Crystal record: Lu4Au3Li (P4/mmm)

Lu4Au3Li was built from Y4Au3Zn (P4/mmm) by replacing Zn by Li, then replacing Y by Lu.

Method
PBEsol: plane-wave DFT, gave the structure
HSE06: hybrid DFT, relaxed for itself
PET-OMat-S: machine-learned potential, relaxed for itself
r2SCAN: meta-GGA DFT, relaxed for itself

Computing times, on virtual CPUs of a shared AMD EPYC server
Method | k-points | One run
PBEsol | 10×10×3 | 62 s on 1 CPU
r2SCAN | 10×10×3 | 55 s on 1 CPU
HSE06 | 8×8×3 | 39 s on 8 CPUs
HSE12s | 8×8×3 | 42 s on 8 CPUs
PET-OMat-S | n/a | under 1 s on 1 CPU
One run is the wall time to compute the 8-atom cell from scratch, at fixed geometry with those k-points, plus any analysis of its bands, orbitals and charges, which differs between methods.

HSE06 tends to make a metal's bands too wide and its moments too large, so a GGA is often nearer to measurement. The density of states is a broadened average over interpolated bands, and can be 20% or more from the value at the Fermi level itself.

Properties
Property | PBEsol | HSE06 | PET-OMat-S | r2SCAN
Formation energy (eV/atom) | −0.624 | −0.662 | −0.662 | −0.680
Volume per atom (Å³) | 21.43 | 22.48 | 22.29 | 22.03
Bulk modulus (GPa) | 73 | 62 | 62 | 68
Density of states at E_F (states/eV per atom) | 0.52 | 0.45 | n/a | 0.51
Shear modulus (GPa) | 39 | 34 | 26 | 36
Debye temperature from elasticity (K) | 210 | 198 | 175 | 204
Highest phonon at Γ (cm⁻¹) | 346 | 336 | 332 | 342

It has no band gap in PBEsol. It has none in HSE06 or HSE12s either.

Stability
At 0 K, PBEsol finds no imaginary vibration at the zone centre.

Structure
The crystal is tetragonal (P4/mmm). Its primitive cell in fractional coordinates:
a, b, c = 3.521, 3.521, 13.825 Å; α, β, γ = 90°, 90°, 90°
Li 0.5 0.5 0.5
Lu 0 0 0.1232
Lu 0 0 0.8768
Lu 0 0 0.3669
Lu 0 0 0.6331
Au 0.5 0.5 0
Au 0.5 0.5 0.2541
Au 0.5 0.5 0.7459